Relaxed structures: PtCu

The Cu and Pt atoms of PtCu were arranged in different patterns on the sites that they share. All patterns used one cell of 6 atoms, and the atoms and the lattice relaxed.

PtCu (C2/m), R-3m order, relaxed in PBEsol (VASP):
{"group": "C2/m", "cell": {"a": 4.672, "b": 2.697, "c": 4.531, "beta": 110.08}, "sites": [["Cu", "2a", 0, 0, 0], ["Pt", "2d", 0, 0.5, 0.5]]}

PtCu (C2/m), C2/m order, relaxed in PBEsol (VASP):
{"group": "C2/m", "cell": {"a": 4.608, "b": 8.009, "c": 4.625, "beta": 109.76}, "sites": [["Cu", "2c", 0, 0, 0.5], ["Cu", "4g", 0, 0.1657, 0], ["Pt", "2b", 0, 0.5, 0], ["Pt", "4h", 0, 0.3324, 0.5]]}

PtCu (C2), relaxed in PBEsol (VASP):
{"group": "C2", "cell": {"a": 4.594, "b": 8.034, "c": 4.592, "beta": 108.66}, "sites": [["Cu", "2a", 0, 0.0018, 0], ["Cu", "2a", 0, 0.6649, 0], ["Cu", "2b", 0, 0.5004, 0.5], ["Pt", "2a", 0, 0.3386, 0], ["Pt", "2b", 0, 0.1625, 0.5], ["Pt", "2b", 0, 0.8319, 0.5]]}
